Relaxed structures: CrRu5Si4

Films of CrRu5Si4 were cut with (110) or (101) faces. Each has the bulk's composition, and bare surfaces. Indices refer to the conventional cell of the ordered crystal (P4/mmm). The in-plane lattice was held at the bulk's, and all atoms relaxed.

The (110) surface of CrRu5Si4 (P4/mmm), 8.2 Å film, spin-polarized, not the ground state, relaxed in r2SCAN:
40
Lattice="14.8056 0 0 0 4.1203 0 0 0 19.1396" pbc="T T F"
Si 2.984 2.06 6.421
Si 11.822 2.06 6.421
Cr 0 2.06 6.454
Si 5.958 2.06 6.481
Si 8.848 2.06 6.481
Ru 1.631 0 6.587
Ru 4.497 0 6.572
Ru 7.403 0 6.585
Ru 10.308 0 6.572
Ru 13.174 0 6.587
Cr 0 0 8.54
Si 3.016 0 8.519
Si 5.936 0 8.51
Si 8.87 0 8.51
Si 11.79 0 8.519
Ru 1.586 2.06 8.555
Ru 4.481 2.06 8.592
Ru 7.403 2.06 8.603
Ru 10.324 2.06 8.592
Ru 13.22 2.06 8.555
Ru 4.481 0 10.548
Ru 7.403 0 10.537
Ru 10.324 0 10.548
Ru 1.586 0 10.584
Ru 13.22 0 10.584
Cr 0 2.06 10.599
Si 3.016 2.06 10.62
Si 5.936 2.06 10.629
Si 8.87 2.06 10.629
Si 11.79 2.06 10.62
Ru 1.631 2.06 12.553
Ru 4.497 2.06 12.568
Ru 7.403 2.06 12.554
Ru 10.308 2.06 12.568
Ru 13.174 2.06 12.553
Cr 0 0 12.685
Si 2.984 0 12.719
Si 5.958 0 12.659
Si 8.848 0 12.659
Si 11.822 0 12.719

The (110) surface of CrRu5Si4 (P4/mmm), 8.2 Å film, spin-polarized, not the ground state, relaxed in PBEsol:
40
Lattice="14.7991 0 0 0 4.0931 0 0 0 19.1396" pbc="T T F"
Si 2.941 2.047 6.388
Si 11.859 2.047 6.388
Cr 0 2.047 6.538
Si 5.928 2.047 6.464
Si 8.871 2.047 6.464
Ru 1.569 0 6.636
Ru 4.462 0 6.565
Ru 7.4 0 6.57
Ru 10.337 0 6.565
Ru 13.23 0 6.636
Si 3.031 0 8.519
Si 5.934 0 8.504
Si 8.865 0 8.504
Si 11.768 0 8.519
Cr 0 0 8.556
Ru 1.558 2.047 8.576
Ru 4.469 2.047 8.584
Ru 7.4 2.047 8.589
Ru 10.33 2.047 8.584
Ru 13.241 2.047 8.576
Ru 1.558 0 10.564
Ru 4.469 0 10.555
Ru 7.4 0 10.551
Ru 10.33 0 10.555
Ru 13.241 0 10.564
Cr 0 2.047 10.583
Si 3.031 2.047 10.621
Si 5.934 2.047 10.636
Si 8.865 2.047 10.636
Si 11.768 2.047 10.621
Ru 1.569 2.047 12.504
Ru 13.23 2.047 12.504
Cr 0 0 12.602
Ru 4.462 2.047 12.574
Ru 7.4 2.047 12.569
Ru 10.337 2.047 12.574
Si 5.928 0 12.676
Si 8.871 0 12.676
Si 2.941 0 12.752
Si 11.859 0 12.752

The (101) surface of CrRu5Si4 (P4/mmm), 8.5 Å film, spin-polarized, not the ground state, relaxed in r2SCAN (doubtful):
30
Lattice="15.0896 0 0 0 2.9135 0 0 0 20.9599" pbc="T T F"
Si 8.529 0 6.604
Ru 1.337 1.457 6.609
Si 11.765 0 7.132
Cr 14.538 0 7.406
Ru 4.088 1.457 7.397
Ru 6.991 1.457 7.702
Ru 9.95 1.457 7.92
Si 2.382 0 8.199
Si 5.266 0 8.809
Ru 12.725 1.457 8.772
Si 8.155 0 9.245
Ru 0.719 1.457 9.336
Si 11.109 0 9.895
Ru 3.524 1.457 10.176
Cr 13.978 0 10.48
Ru 6.433 1.457 10.48
Ru 9.343 1.457 10.784
Si 1.757 0 11.065
Ru 12.147 1.457 11.624
Si 4.711 0 11.715
Si 7.6 0 12.151
Ru 0.141 1.457 12.188
Si 10.484 0 12.761
Ru 2.916 1.457 13.04
Ru 5.875 1.457 13.258
Cr 13.417 0 13.554
Ru 8.778 1.457 13.563
Si 1.101 0 13.828
Si 4.338 0 14.356
Ru 11.529 1.457 14.35

The (101) surface of CrRu5Si4 (P4/mmm), 8.5 Å film, spin-polarized, not the ground state, relaxed in PBEsol:
30
Lattice="15.0795 0 0 0 2.8942 0 0 0 20.9599" pbc="T T F"
Si 8.726 0 6.648
Ru 1.104 1.447 6.697
Si 12.024 0 7.003
Cr 14.482 0 7.431
Ru 4.088 1.447 7.372
Ru 7.155 1.447 7.704
Ru 10.188 1.447 7.92
Si 2.402 0 8.198
Si 5.361 0 8.715
Ru 12.827 1.447 8.864
Si 8.189 0 9.313
Ru 0.635 1.447 9.306
Si 11.103 0 9.871
Ru 3.464 1.447 10.145
Cr 13.969 0 10.48
Ru 6.429 1.447 10.48
Ru 9.394 1.447 10.815
Si 1.754 0 11.089
Si 4.668 0 11.647
Ru 12.223 1.447 11.654
Ru 0.031 1.447 12.096
Si 7.496 0 12.244
Si 10.455 0 12.762
Ru 2.67 1.447 13.04
Ru 5.702 1.447 13.255
Cr 13.455 0 13.529
Ru 8.769 1.447 13.587
Si 0.834 0 13.957
Si 4.131 0 14.312
Ru 11.754 1.447 14.263
